Relaxed structures: Zr6In2N

Films of Zr6In2N with (111) faces were cut to different thicknesses. Each has the bulk's composition, and bare surfaces. Indices refer to the conventional cell of the ordered crystal (Fm-3m). The in-plane lattice was held at the bulk's, and all atoms relaxed.

Zr6In2N (Fm-3m), relaxed in r2SCAN:
{"group": "Fm-3m", "cell": {"a": 9.006}, "sites": [["In", "8c", 0.25, 0.25, 0.25], ["N", "4a", 0, 0, 0], ["Zr", "24e", 0, 0, 0.2526]]}

The (111) surface of Zr6In2N (Fm-3m), 5.1 Å film, relaxed in r2SCAN:
9
Lattice="6.3686 0 0 -3.1843 5.5154 0 0 0 15.5945" pbc="T T F"
In 0 0 6.42
Zr 3.184 0.047 6.517
Zr 1.633 2.734 6.517
Zr 4.736 2.734 6.517
N 3.184 1.838 7.797
Zr 1.633 0.943 9.077
Zr 4.736 0.943 9.077
Zr 3.184 3.63 9.077
In 0 3.677 9.174

The (111) surface of Zr6In2N (Fm-3m), 5.1 Å film, relaxed in PBEsol:
9
Lattice="6.3008 0 0 -3.1504 5.4567 0 0 0 15.5945" pbc="T T F"
In 0 0 6.439
Zr 3.15 0.039 6.534
Zr 1.609 2.709 6.534
Zr 4.692 2.709 6.534
N 3.15 1.819 7.797
Zr 1.609 0.929 9.06
Zr 4.692 0.929 9.06
Zr 3.15 3.598 9.06
In 0 3.638 9.155

The (111) surface of Zr6In2N (Fm-3m), 10.3 Å film, relaxed in r2SCAN:
18
Lattice="6.3686 0 0 -3.1843 5.5154 0 0 0 20.7392" pbc="T T F"
In 0 0 6.319
Zr 3.184 0.052 6.478
Zr 1.637 2.732 6.478
Zr 4.732 2.732 6.478
N 3.184 1.838 7.767
In 0 3.677 9.003
Zr 1.587 0.916 9.11
Zr 4.782 0.916 9.11
Zr 3.184 3.683 9.11
Zr 0 1.833 11.629
Zr -1.597 4.599 11.629
Zr 1.597 4.599 11.629
In 3.184 1.838 11.736
N 0 3.677 12.973
Zr -1.547 2.784 14.261
Zr 1.547 2.784 14.261
Zr 0 5.463 14.261
In 0 0 14.42

The (111) surface of Zr6In2N (Fm-3m), 10.3 Å film, relaxed in PBEsol:
18
Lattice="6.3008 0 0 -3.1504 5.4567 0 0 0 20.7392" pbc="T T F"
In 0 0 6.36
Zr 3.15 0.042 6.53
Zr 1.612 2.707 6.53
Zr 4.689 2.707 6.53
N 3.15 1.819 7.797
In 0 3.638 9.019
Zr 1.571 0.907 9.12
Zr 4.729 0.907 9.12
Zr 3.15 3.642 9.12
Zr 0 1.814 11.619
Zr -1.579 4.549 11.619
Zr 1.579 4.549 11.619
In 3.15 1.819 11.72
N 0 3.638 12.942
Zr -1.539 2.749 14.209
Zr 1.539 2.749 14.209
Zr 0 5.415 14.209
In 0 0 14.379

The (111) surface of Zr6In2N (Fm-3m), 15.4 Å film, relaxed in r2SCAN:
27
Lattice="6.3686 0 0 -3.1843 5.5154 0 0 0 25.884" pbc="T T F"
In 0 0 6.291
Zr 3.184 0.048 6.455
Zr 1.634 2.734 6.455
Zr 4.735 2.734 6.455
N 3.184 1.838 7.745
In 0 3.677 8.996
Zr 1.575 0.909 9.065
Zr 4.793 0.909 9.065
Zr 3.184 3.696 9.065
Zr 0 1.825 11.616
Zr -1.604 4.603 11.616
Zr 1.604 4.603 11.616
In 3.184 1.838 11.658
N 0 3.677 12.942
In 0 0 14.226
Zr 3.184 0.013 14.268
Zr 1.604 2.751 14.268
Zr 4.765 2.751 14.268
Zr 1.609 0.929 16.819
Zr 4.76 0.929 16.819
Zr 3.184 3.657 16.819
In 0 3.677 16.888
N 0 0 18.139
Zr 0 1.791 19.429
Zr -1.634 4.62 19.429
Zr 1.634 4.62 19.429
In 3.184 1.838 19.593

The (111) surface of Zr6In2N (Fm-3m), 15.4 Å film, relaxed in PBEsol:
27
Lattice="6.3008 0 0 -3.1504 5.4567 0 0 0 25.884" pbc="T T F"
In 0 0 6.351
Zr 3.15 0.037 6.536
Zr 1.607 2.71 6.536
Zr 4.694 2.71 6.536
N 3.15 1.819 7.797
In 0 3.638 9.034
Zr 1.562 0.902 9.103
Zr 4.739 0.902 9.103
Zr 3.15 3.653 9.103
Zr 0 1.813 11.626
Zr -1.581 4.55 11.626
Zr 1.581 4.55 11.626
In 3.15 1.819 11.677
N 0 3.638 12.942
In 0 0 14.207
Zr 3.15 0.006 14.258
Zr 1.581 2.725 14.258
Zr 4.72 2.725 14.258
Zr 1.588 0.917 16.781
Zr 4.712 0.917 16.781
Zr 3.15 3.622 16.781
In 0 3.638 16.85
N 0 0 18.087
Zr 0 1.782 19.348
Zr -1.607 4.566 19.348
Zr 1.607 4.566 19.348
In 3.15 1.819 19.533

The (111) surface of Zr6In2N (Fm-3m), 20.6 Å film, relaxed in r2SCAN:
36
Lattice="6.3686 0 0 -3.1843 5.5154 0 0 0 31.0287" pbc="T T F"
In 0 0 6.259
Zr 3.184 0.046 6.435
Zr 1.632 2.735 6.435
Zr 4.737 2.735 6.435
N 3.184 1.838 7.722
Zr 1.573 0.908 9.036
Zr 4.796 0.908 9.036
In 0 3.677 8.975
Zr 3.184 3.699 9.036
Zr 0 1.825 11.594
In 3.184 1.838 11.625
Zr -1.603 4.603 11.594
Zr 1.603 4.603 11.594
N 0 3.677 12.922
In 0 0 14.214
Zr 3.184 0.024 14.225
Zr 1.613 2.746 14.225
Zr 4.756 2.746 14.225
Zr 1.613 0.931 16.804
Zr 4.756 0.931 16.804
In 0 3.677 16.814
Zr 3.184 3.653 16.804
N 0 0 18.106
In 3.184 1.838 19.404
Zr 0 1.851 19.434
Zr -1.581 4.59 19.434
Zr 1.581 4.59 19.434
Zr -1.573 2.769 21.992
Zr 1.573 2.769 21.992
Zr 0 5.493 21.992
In 0 0 22.054
N 3.184 1.838 23.307
Zr 1.632 0.942 24.594
Zr 4.737 0.942 24.594
Zr 3.184 3.631 24.594
In 0 3.677 24.77

The (111) surface of Zr6In2N (Fm-3m), 20.6 Å film, relaxed in PBEsol:
36
Lattice="6.3008 0 0 -3.1504 5.4567 0 0 0 31.0287" pbc="T T F"
In 0 0 6.349
Zr 3.15 0.036 6.537
Zr 1.607 2.71 6.537
Zr 4.694 2.71 6.537
N 3.15 1.819 7.798
In 0 3.638 9.036
Zr 1.561 0.901 9.101
Zr 4.739 0.901 9.101
Zr 3.15 3.654 9.101
Zr 0 1.811 11.63
Zr -1.582 4.551 11.63
Zr 1.582 4.551 11.63
In 3.15 1.819 11.669
N 0 3.638 12.945
In 0 0 14.219
Zr 3.15 0.016 14.241
Zr 1.589 2.72 14.241
Zr 4.712 2.72 14.241
Zr 1.589 0.918 16.788
Zr 4.712 0.918 16.788
In 0 3.638 16.809
Zr 3.15 3.622 16.788
N 0 0 18.084
Zr 0 1.827 19.399
In 3.15 1.819 19.36
Zr -1.568 4.543 19.399
Zr 1.568 4.543 19.399
Zr -1.561 2.736 21.927
Zr 1.561 2.736 21.927
Zr 0 5.441 21.927
In 0 0 21.992
N 3.15 1.819 23.231
Zr 1.607 0.928 24.492
Zr 4.694 0.928 24.492
Zr 3.15 3.602 24.492
In 0 3.638 24.68
